Computed properties of Sb4Al3PAs6 (R3m)

Sb4Al3PAs6 was modelled from In4Al3PAs6 (R3m; itself made from InAs by substitution) by replacing In by Sb.

Method
r2SCAN: meta-GGA DFT (VASP), gave the structure
PBEsol: plane-wave DFT (VASP), relaxed for itself
SevenNet-0: machine-learned potential, relaxed for itself

Computing times, on virtual CPUs of a shared Intel Xeon server
Method | k-points | One run
r2SCAN (VASP) | 8×8×8 | 4.4 min on 8 CPUs
PBEsol (VASP) | 8×8×8 | 3.8 min on 4 CPUs
r2SCAN+D3(BJ) (VASP) | 8×8×8 | 37 min on 6 CPUs
r2SCAN-L (VASP) | 8×8×8 | 7.1 min on 4 CPUs
SevenNet-0 | n/a | under 1 s on 1 CPU
One run is the wall time to compute the 14-atom cell from scratch, at fixed geometry with those k-points, plus any analysis of its bands, orbitals and charges, which differs between methods.

The cell's proportions changed by 29% as it relaxed. A machine-learned potential finds that this structure, once disturbed, distorts and gains at least 32 meV per atom. The formation energy's elemental references include orthorhombic P. The density of states is a broadened average over interpolated bands, and can be 20% or more from the value at the Fermi level itself.

Structure
The crystal is trigonal (R3m). Its primitive cell in POSCAR format:
Sb4Al3PAs6
1.0
3.9465 0 0
-1.9733 -3.4178 0
0 2.2785 -31.3157
Al P As Sb
3 1 6 4
Direct
0.6792 0.3585 0.0377
0.105 0.21 0.315
0.2554 0.5109 0.7663
0.0078 0.0156 0.0234
0.7072 0.4144 0.1215
0.4314 0.8627 0.2941
0.1326 0.2653 0.3979
0.8576 0.7151 0.5727
0.5819 0.1637 0.7456
0.2831 0.5662 0.8493
0.3892 0.7784 0.1676
0.8147 0.6293 0.444
0.5398 0.0797 0.6195
0.9651 0.9303 0.8954

Stability
At 0 K, SevenNet-0 finds a vibration that is very soft or unstable.

Properties
Property | Method and value
Formation energy (eV/atom) | r2SCAN gives −0.103, PBEsol gives 0.016, SevenNet-0 gives −0.139
Volume per atom (Å³) | r2SCAN gives 30.17, PBEsol gives 27.96, SevenNet-0 gives 28.58
Density of states within 0.4 eV of E_F (states/eV per atom) | r2SCAN gives 0.11, PBEsol gives 0.23

It has no band gap in r2SCAN, and the states at the Fermi level are mainly As p and Sb p.